Relaxed structures: MgTe

One point defect at a time was put into MgTe: Mg vacancy; Te vacancy; Li interstitial. The perfect cell has 36 atoms. Its lattice was held, and the atoms relaxed.

A neutral Li interstitial in MgTe (P63mc), 36-atom cell, spin-polarized, relaxed in PBE (VASP):
{"group": "R3m", "cell": {"a": 13.822, "c": 22.498}, "sites": [["Li", "3a", 0, 0, 0.0801], ["Mg", "9b", 0.1057, 0.5528, 0.8338], ["Mg", "9b", 0.1103, 0.2206, 0.8318], ["Mg", "9b", 0.1109, 0.2218, 0.4989], ["Mg", "9b", 0.2218, 0.4437, 0.6624], ["Mg", "9b", 0.222, 0.111, 0.6656], ["Mg", "9b", 0.2222, 0.4444, 0.9981], ["Te", "9b", 0.1105, 0.5553, 0.6234], ["Te", "9b", 0.1106, 0.2212, 0.6242], ["Te", "9b", 0.1107, 0.5553, 0.9581], ["Te", "9b", 0.2195, 0.1097, 0.1231], ["Te", "9b", 0.2208, 0.1104, 0.4569], ["Te", "9b", 0.2219, 0.4438, 0.4576]]}
